Computed properties of YNbO4 (Cmmm)

This crystal was built from VNbO4 (Cmmm; itself made from VO2 by substitution) by replacing V by Y.

Method
PBE: plane-wave DFT, gave the structure
HSE06: hybrid DFT, at the PBE geometry
MACE-MPA-0: machine-learned potential, relaxed for itself
r2SCAN: meta-GGA DFT, relaxed for itself

Computing times, on virtual CPUs of a shared Intel Xeon (Granite Rapids) server
Method | k-points | One run
PBE | 8×8×12 | 54 s on 1 CPU
r2SCAN | 8×8×12 | 76 s on 1 CPU
HSE06 | 4×4×7 | 2.3 min on 1 CPU
MACE-MPA-0 | n/a | under 1 s on 1 CPU
One run is the wall time to compute the 6-atom cell from scratch, at fixed geometry with those k-points, plus any analysis of its bands, orbitals and charges, which differs between methods.

A machine-learned potential finds that this structure, once disturbed, distorts and gains at least 40 meV per atom.

Structure
The crystal is orthorhombic, Cmmm (No. 65), with a = 6.948 Å, b = 7.180 Å, c = 3.244 Å. Its sites are O 4g (0.281, 0, 0), 4j (0, 0.178, 1/2); Y 2c (0, 1/2, 1/2); Nb 2a (0, 0, 0). Y has 6 O at 2.22 to 2.31 Å; Nb has 6 O at 1.95 to 2.06 Å.

Stability
At 0 K, PBE finds it unstable, with imaginary vibration at the zone centre (down to 212i cm⁻¹).

Properties
Band gap (eV): PBE gives 2.28, HSE06 gives 3.72, r2SCAN gives 2.75
Formation energy (eV/atom): PBE gives −3.019, r2SCAN gives −3.292
Volume per atom (Å³): PBE gives 13.49, MACE-MPA-0 gives 13.76, r2SCAN gives 13.25
Bulk modulus (GPa): MACE-MPA-0 gives 161
Harmonic-mean electron mass (m_e): PBE gives 0.897
Harmonic-mean hole mass (m_e): PBE gives 2.45
Highest TO phonon at Γ (cm⁻¹): PBE gives 763, MACE-MPA-0 gives 742

In PBE the gap is indirect; the valence edge is mainly O p; the conduction edge is mainly Nb d.

Experiment
A sample of this composition has been made, with a cell that fits C2/c (quoted by Mindat.org (n.d.)).